Monoclinic Sn3ZrSe6Te2 from first principles

Sn3ZrSe6Te2 was derived from Hf3ZrSe6Te2 (Pm; itself made from HfSe2 by substitution) by replacing Hf by Sn.

Method
The geometry is from PBE+D3(BJ) (VASP, 500 eV cutoff) under symmetry constraints. Values from r2SCAN+rVV10 (VASP) follow a separate relaxation.

Computing times, on virtual CPUs of a shared server
Method | k-points | One run
PBE+D3(BJ) (VASP) | 5×9×3 | 2.7 min on 6 CPUs
r2SCAN+rVV10 (VASP) | 5×9×3 | 4.1 min on 12 CPUs
HSEsol (VASP) | 3×5×2 | 22 min on 16 CPUs
One run is the wall time to compute the 12-atom cell from scratch, at fixed geometry with those k-points, plus any analysis of its bands, orbitals and charges, which differs between methods.

The density of states is a broadened average over interpolated bands, and can be 20% or more from the value at the Fermi level itself.

Properties
Formation energy (eV/atom): PBE+D3(BJ) gives −0.501
Volume per atom (Å³): PBE+D3(BJ) gives 26.87, r2SCAN+rVV10 gives 28.08
Density of states within 0.4 eV of E_F (states/eV per atom): PBE+D3(BJ) gives 0.30, r2SCAN+rVV10 gives 0.19

It has no band gap in PBE+D3(BJ), and the states at the Fermi level are mainly Se p and Te p.

Structure
data_Sn3ZrSe6Te2
_symmetry_space_group_name_H-M 'Pm'
_symmetry_Int_Tables_number 6
_cell_length_a 6.853
_cell_length_b 3.824
_cell_length_c 12.3
_cell_angle_alpha 90
_cell_angle_beta 90.35
_cell_angle_gamma 90
loop_
_atom_site_label
_atom_site_fract_x
_atom_site_fract_y
_atom_site_fract_z
Se1 0.6626 0 0.1332
Se2 0.6707 0 0.625
Se3 0.3501 0 0.374
Se4 0.1767 0.5 0.1376
Se5 0.3194 0 0.8742
Se6 0.1697 0.5 0.6305
Zr1 0.4901 0.5 0.5104
Te1 0.8153 0.5 0.3509
Te2 0.8332 0.5 0.8583
Sn1 0.0039 0 0.012
Sn2 0.0147 0 0.4941
Sn3 0.4937 0.5 0.9999